Pt4As7Sb (R3)

Pt4As7Sb was built from Pt4Bi7Sb (R3; itself made from PtBi2 by substitution) by replacing Bi by As.

The geometry is from PBEsol (VASP, 450 eV cutoff) under symmetry constraints. Single-point runs followed with r2SCAN (VASP). Values from the machine-learned potential MACE-MPA-0 follow a separate relaxation.

Computing times, on virtual CPUs of a shared server
Method | k-points | One run
PBEsol (VASP) | 5×5×5 | 3.1 min on 1 CPU
r2SCAN (VASP) | 5×5×5 | 3.1 min on 2 CPUs
MACE-MPA-0 | n/a | under 1 s on 1 CPU
One run is the wall time to compute the 12-atom cell from scratch, at fixed geometry with those k-points, plus any analysis of its bands, orbitals and charges, which differs between methods.

Spin-orbit coupling is left out of the properties listed below, though the crystal holds Pt.

Band gap (eV): PBEsol gives 0.00, r2SCAN gives 0.17
Formation energy (eV/atom): PBEsol gives −0.521, MACE-MPA-0 gives −0.495
Volume per atom (Å³): PBEsol gives 18.44, MACE-MPA-0 gives 19.07
Bulk modulus (GPa): MACE-MPA-0 gives 129

It has no band gap in PBEsol.

At 0 K, MACE-MPA-0 finds no imaginary vibration at the zone centre.

The crystal is trigonal (R3). Its primitive cell in fractional coordinates:
a, b, c = 6.049, 6.049, 6.049 Å; α, β, γ = 90.7°, 90.7°, 90.7°
Sb 0.1212 0.1212 0.1212
Pt 0.509 0.9977 0.9976
Pt 0.4995 0.4995 0.4995
Pt 0.9976 0.509 0.9977
Pt 0.9977 0.9976 0.509
As 0.8819 0.3827 0.6163
As 0.6163 0.8819 0.3827
As 0.3827 0.6163 0.8819
As 0.1156 0.6185 0.3859
As 0.8742 0.8742 0.8742
As 0.3859 0.1156 0.6185
As 0.6185 0.3859 0.1156